Relaxed structures: PdIn

In PdIn, one In atom in 15 (next to 5 In and 6 Pd) was replaced by Hg or Pb. All runs used one cell of 30 atoms, in which the atoms and the lattice relaxed.

PdIn (C2/m), relaxed in HISS:
{"group": "C2/m", "cell": {"a": 13.106, "b": 4.416, "c": 7.556, "beta": 121.93}, "sites": [["In", "2d", 0, 0.5, 0.5], ["In", "4i", 0.1285, 0.5, 0.2438], ["In", "4i", 0.15, 0, 0.85], ["Pd", "2a", 0, 0, 0], ["Pd", "4i", 0.1049, 0, 0.4474], ["Pd", "4i", 0.2403, 0.5, 0.73]]}

Hg substituting for In (next to 5 In and 6 Pd) in PdIn (C2/m), 1 in 15, relaxed in r2SCAN:
30
Lattice="4.0515 0 -6.4304 6.5798 -6.6368 -0.0198 -6.5798 -6.6368 0.0198" pbc="T T T"
Pd 10.606 -6.637 -6.431
In 1.451 -8.833 -5.476
In 8.042 -6.637 -5.477
In 1.451 -4.441 -5.476
In 4.745 -11.057 -4.877
In 4.746 -6.637 -4.866
In 4.745 -2.216 -4.877
Pd 6.375 -8.858 -4.713
Pd 6.375 -4.416 -4.713
Pd -0.224 -6.637 -4.631
Pd 3.62 -8.85 -3.574
Pd 3.62 -4.423 -3.574
Pd -2.923 -6.637 -3.547
In 2.028 -11.092 -3.189
In 2.026 -6.637 -3.209
In 2.028 -2.181 -3.189
Pd 0.437 -8.863 -2.865
Pd 6.941 -6.637 -2.92
Pd 0.437 -4.411 -2.865
Pd -2.28 -8.896 -1.751
Pd -2.28 -4.378 -1.751
Pd 4.257 -6.637 -1.743
In -0.72 -6.637 -1.576
In -0.682 -11.073 -1.546
In -0.682 -2.2 -1.546
In 2.59 -8.846 -0.974
In 2.59 -4.427 -0.974
Hg -3.983 -6.637 -0.934
Pd -0.005 -8.835 0
Pd -0.005 -4.439 0

Hg substituting for In (next to 5 In and 6 Pd) in PdIn (C2/m), 1 in 15, relaxed in PBEsol:
30
Lattice="4.0186 0 -6.3673 6.5283 -6.6121 -0.0185 -6.5283 -6.6121 0.0185" pbc="T T T"
Pd 10.527 -6.612 -6.37
In 1.432 -8.794 -5.43
In 7.975 -6.612 -5.425
In 1.432 -4.431 -5.43
In 4.702 -11.017 -4.831
In 4.703 -6.612 -4.821
In 4.702 -2.207 -4.831
Pd 6.308 -8.824 -4.646
Pd -0.237 -6.612 -4.577
Pd 6.308 -4.401 -4.646
Pd 3.593 -8.816 -3.533
Pd -2.9 -6.612 -3.511
Pd 3.593 -4.408 -3.533
In 2.011 -11.051 -3.155
In 2.008 -6.612 -3.176
In 2.011 -2.174 -3.155
Pd 6.891 -6.612 -2.887
Pd 0.431 -8.829 -2.843
Pd 0.431 -4.395 -2.843
Pd -2.25 -8.858 -1.752
Pd -2.25 -4.366 -1.752
Pd 4.237 -6.612 -1.741
In -0.712 -6.612 -1.555
In -0.673 -11.032 -1.53
In -0.673 -2.193 -1.53
In 2.575 -8.814 -0.957
In 2.575 -4.41 -0.957
Hg -3.944 -6.612 -0.926
Pd -0.003 -8.805 -0.001
Pd -0.003 -4.419 -0.001

Hg substituting for In (next to 5 In and 6 Pd) in PdIn (C2/m), 1 in 15, relaxed in HSE06:
30
Lattice="4.0333 0 -6.4403 6.5824 -6.6293 0.0004 -6.5824 -6.6293 -0.0004" pbc="T T T"
Pd 10.589 -6.629 -6.422
In 1.445 -8.82 -5.492
In 8.036 -6.629 -5.476
In 1.445 -4.438 -5.492
In 4.738 -11.046 -4.885
In 4.738 -6.629 -4.872
In 4.738 -2.213 -4.885
Pd 6.368 -8.847 -4.705
Pd 6.368 -4.412 -4.705
Pd -0.233 -6.629 -4.642
Pd 3.604 -8.84 -3.569
Pd -2.943 -6.629 -3.568
Pd 3.604 -4.418 -3.569
In 2.019 -11.08 -3.193
In 2.016 -6.629 -3.211
In 2.019 -2.179 -3.193
Pd 0.435 -8.853 -2.878
Pd 6.947 -6.629 -2.913
Pd 0.435 -4.405 -2.878
Pd -2.292 -8.883 -1.768
Pd -2.292 -4.375 -1.768
Pd 4.249 -6.629 -1.74
In -0.732 -6.629 -1.577
In -0.694 -11.061 -1.55
In -0.694 -2.198 -1.55
In 2.577 -8.837 -0.966
In 2.577 -4.422 -0.966
Hg -3.993 -6.629 -0.948
Pd -0.004 -8.827 0
Pd -0.004 -4.432 0

Hg substituting for In (next to 5 In and 6 Pd) in PdIn (C2/m), 1 in 15, relaxed in HISS:
30
Lattice="4.0128 0 -6.4273 6.562 -6.6033 0.0085 -6.562 -6.6033 -0.0085" pbc="T T T"
Pd 10.547 -6.603 -6.403
In 1.432 -8.785 -5.481
In 8.003 -6.603 -5.459
In 1.432 -4.422 -5.481
In 4.718 -11.002 -4.871
In 4.719 -6.603 -4.857
In 4.718 -2.204 -4.871
Pd 6.347 -8.812 -4.696
Pd 6.347 -4.394 -4.696
Pd -0.236 -6.603 -4.636
Pd 3.582 -8.806 -3.561
Pd -2.947 -6.603 -3.57
Pd 3.582 -4.401 -3.561
In 2.009 -11.036 -3.187
In 2.006 -6.603 -3.204
In 2.009 -2.171 -3.187
Pd 0.436 -8.819 -2.873
Pd 6.93 -6.603 -2.9
Pd 0.436 -4.388 -2.873
Pd -2.292 -8.848 -1.765
Pd -2.292 -4.359 -1.765
Pd 4.229 -6.603 -1.729
In -0.695 -11.017 -1.552
In -0.732 -6.603 -1.58
In -0.695 -2.19 -1.552
In 2.569 -8.803 -0.964
Hg -3.977 -6.603 -0.951
In 2.569 -4.403 -0.964
Pd -0.005 -8.791 0
Pd -0.005 -4.415 0

Pb substituting for In (next to 5 In and 6 Pd) in PdIn (C2/m), 1 in 15, relaxed in r2SCAN:
30
Lattice="4.071 0 -6.4222 6.6162 -6.6522 -0.0169 -6.6162 -6.6522 0.0169" pbc="T T T"
Pd 10.652 -6.652 -6.429
In 8.075 -6.652 -5.468
In 1.504 -8.928 -5.442
In 1.504 -4.376 -5.442
In 4.777 -6.652 -4.872
In 4.765 -11.076 -4.84
In 4.765 -2.229 -4.84
Pd 6.408 -8.873 -4.715
Pd 6.408 -4.431 -4.715
Pd -0.252 -6.652 -4.581
Pd 3.67 -8.866 -3.559
Pd -2.972 -6.652 -3.563
Pd 3.67 -4.439 -3.559
In 2.03 -11.09 -3.209
In 2.053 -6.652 -3.249
In 2.03 -2.214 -3.209
Pd 0.427 -8.879 -2.867
Pd 6.979 -6.652 -2.905
Pd 0.427 -4.426 -2.867
Pd -2.321 -8.885 -1.733
Pd 4.266 -6.652 -1.738
Pd -2.321 -4.419 -1.733
In -0.707 -11.089 -1.571
In -0.668 -6.652 -1.578
In -0.707 -2.216 -1.571
In 2.593 -8.864 -0.983
In 2.593 -4.44 -0.983
Pb -4.007 -6.652 -0.901
Pd 0.003 -8.871 -0.009
Pd 0.003 -4.433 -0.009

Pb substituting for In (next to 5 In and 6 Pd) in PdIn (C2/m), 1 in 15, relaxed in PBEsol:
30
Lattice="4.0357 0 -6.3612 6.5664 -6.6246 -0.0119 -6.5664 -6.6246 0.0119" pbc="T T T"
Pd 10.569 -6.625 -6.362
In 1.484 -8.893 -5.396
In 8.007 -6.625 -5.416
In 1.484 -4.356 -5.396
In 4.722 -11.031 -4.801
In 4.733 -6.625 -4.83
In 4.722 -2.218 -4.801
Pd 6.342 -8.835 -4.649
Pd 6.342 -4.414 -4.649
Pd -0.264 -6.625 -4.533
Pd 3.645 -8.829 -3.519
Pd -2.949 -6.625 -3.523
Pd 3.645 -4.42 -3.519
In 2.013 -11.042 -3.179
In 2.034 -6.625 -3.219
In 2.013 -2.207 -3.179
Pd 6.927 -6.625 -2.874
Pd 0.415 -8.841 -2.847
Pd 0.415 -4.408 -2.847
Pd -2.292 -8.847 -1.735
Pd 4.246 -6.625 -1.735
Pd -2.292 -4.402 -1.735
In -0.698 -11.044 -1.55
In -0.662 -6.625 -1.557
In -0.698 -2.205 -1.55
In 2.575 -8.827 -0.968
In 2.575 -4.423 -0.968
Pb -3.974 -6.625 -0.893
Pd 0.003 -8.834 -0.008
Pd 0.003 -4.415 -0.008

Pb substituting for In (next to 5 In and 6 Pd) in PdIn (C2/m), 1 in 15, relaxed in HSE06:
30
Lattice="4.0543 0 -6.4215 6.6212 -6.6472 0.0035 -6.6212 -6.6472 -0.0035" pbc="T T T"
Pd 10.647 -6.647 -6.411
In 1.495 -8.92 -5.452
In 8.08 -6.647 -5.455
In 1.495 -4.374 -5.452
In 4.773 -6.647 -4.868
In 4.758 -11.067 -4.833
In 4.758 -2.227 -4.833
Pd 6.403 -8.866 -4.698
Pd 6.403 -4.428 -4.698
Pd -0.26 -6.647 -4.6
Pd -2.994 -6.647 -3.571
Pd 3.651 -8.86 -3.549
Pd 3.651 -4.435 -3.549
In 2.043 -6.647 -3.251
In 2.019 -11.081 -3.204
In 2.019 -2.213 -3.204
Pd 0.426 -8.87 -2.878
Pd 6.989 -6.647 -2.89
Pd 0.426 -4.425 -2.878
Pd -2.333 -8.873 -1.746
Pd 4.261 -6.647 -1.734
Pd -2.333 -4.422 -1.746
In -0.723 -11.078 -1.575
In -0.676 -6.647 -1.576
In -0.723 -2.216 -1.575
In 2.582 -8.856 -0.974
In 2.582 -4.438 -0.974
Pb -4.02 -6.647 -0.92
Pd 0.003 -8.867 -0.008
Pd 0.003 -4.428 -0.008

Pb substituting for In (next to 5 In and 6 Pd) in PdIn (C2/m), 1 in 15, relaxed in HISS:
30
Lattice="4.0367 0 -6.4072 6.6008 -6.6211 0.0088 -6.6008 -6.6211 -0.0088" pbc="T T T"
Pd 10.612 -6.621 -6.392
In 1.484 -8.881 -5.44
In 8.052 -6.621 -5.439
In 1.484 -4.361 -5.44
In 4.756 -6.621 -4.852
In 4.741 -11.024 -4.816
In 4.741 -2.218 -4.816
Pd 6.384 -8.832 -4.689
Pd 6.384 -4.41 -4.689
Pd -0.255 -6.621 -4.604
Pd -2.994 -6.621 -3.566
Pd 3.629 -8.824 -3.54
Pd 3.629 -4.418 -3.54
In 2.01 -11.036 -3.198
In 2.033 -6.621 -3.24
In 2.01 -2.206 -3.198
Pd 0.428 -8.834 -2.872
Pd 6.972 -6.621 -2.88
Pd 0.428 -4.408 -2.872
Pd -2.332 -8.836 -1.74
Pd 4.243 -6.621 -1.724
Pd -2.332 -4.406 -1.74
In -0.724 -11.034 -1.578
In -0.675 -6.621 -1.576
In -0.724 -2.209 -1.578
In 2.575 -8.823 -0.97
In 2.575 -4.419 -0.97
Pb -4.01 -6.621 -0.927
Pd 0.003 -8.833 -0.007
Pd 0.003 -4.409 -0.007
